Relaxed structures: WMoTe4

In WMoTe4, one Te atom in 16 (next to 3 Mo) was replaced by Se, Br or I. All runs used one cell of 24 atoms, in which the atoms and the lattice relaxed.

Se substituting for Te (next to 3 Mo) in WMoTe4 (P-6m2), 1 in 16, relaxed in r2SCAN+rVV10 (VASP):
{"group": "P3m1", "cell": {"a": 7.06, "c": 14.19}, "sites": [["Mo", "1c", "2/3", "1/3", 0.498], ["Mo", "3d", 0.1634, 0.3267, 0.4979], ["Se", "1a", 0, 0, 0.3861], ["Te", "1a", 0, 0, 0.6285], ["Te", "1c", "2/3", "1/3", 0.1278], ["Te", "1c", "2/3", "1/3", 0.8734], ["Te", "3d", 0.0005, 0.5003, 0.3713], ["Te", "3d", 0.0011, 0.5005, 0.6241], ["Te", "3d", 0.1662, 0.3324, 0.128], ["Te", "3d", 0.1669, 0.3337, 0.8732], ["W", "1a", 0, 0, 0.0002], ["W", "3d", 0.0003, 0.5002, 0.0007]]}

Br substituting for Te (next to 3 Mo) in WMoTe4 (P-6m2), 1 in 16, relaxed in r2SCAN+rVV10 (VASP):
{"group": "P3m1", "cell": {"a": 7.05, "c": 14.253}, "sites": [["Br", "1a", 0, 0, 0.3647], ["Mo", "1c", "2/3", "1/3", 0.4991], ["Mo", "3d", 0.1467, 0.2934, 0.4984], ["Te", "1a", 0, 0, 0.6408], ["Te", "1c", "2/3", "1/3", 0.1287], ["Te", "1c", "2/3", "1/3", 0.8734], ["Te", "3d", 0.0046, 0.5023, 0.3756], ["Te", "3d", 0.0095, 0.5047, 0.6202], ["Te", "3d", 0.1666, 0.3331, 0.1277], ["Te", "3d", 0.1672, 0.3343, 0.8744], ["W", "1a", 0, 0, 0.0007], ["W", "3d", 0.5007, 0.0013, 0.0012]]}

Br substituting for Te (next to 3 Mo) in WMoTe4 (P-6m2), 1 in 16, relaxed in rev-vdW-DF2 (VASP):
{"group": "P3m1", "cell": {"a": 7.031, "c": 14.123}, "sites": [["Br", "1a", 0, 0, 0.3636], ["Mo", "1c", "2/3", "1/3", 0.4992], ["Mo", "3d", 0.1472, 0.2944, 0.4985], ["Te", "1a", 0, 0, 0.6432], ["Te", "1c", "2/3", "1/3", 0.1315], ["Te", "1c", "2/3", "1/3", 0.8702], ["Te", "3d", 0.0044, 0.5022, 0.3732], ["Te", "3d", 0.0089, 0.5045, 0.6228], ["Te", "3d", 0.1666, 0.3331, 0.1302], ["Te", "3d", 0.1673, 0.3345, 0.8716], ["W", "1a", 0, 0, 0.0004], ["W", "3d", 0.5009, 0.0018, 0.0011]]}

I substituting for Te (next to 3 Mo) in WMoTe4 (P-6m2), 1 in 16, relaxed in r2SCAN+rVV10 (VASP) (doubtful: two programs disagree under rev-vdW-DF2):
{"group": "P3m1", "cell": {"a": 7.105, "c": 14.196}, "sites": [["I", "1a", 0, 0, 0.3721], ["Mo", "1c", "2/3", "1/3", 0.5004], ["Mo", "3d", 0.1719, 0.3438, 0.5], ["Te", "1a", 0, 0, 0.6239], ["Te", "1c", "2/3", "1/3", 0.1269], ["Te", "1c", "2/3", "1/3", 0.8736], ["Te", "3d", 0.0005, 0.5003, 0.6275], ["Te", "3d", 0.1667, 0.3333, 0.1269], ["Te", "3d", 0.1667, 0.3333, 0.8735], ["Te", "3d", 0.5008, 0.0015, 0.3728], ["W", "1a", 0, 0, 0.0002], ["W", "3d", 0.0001, 0.5001, 0.0003]]}
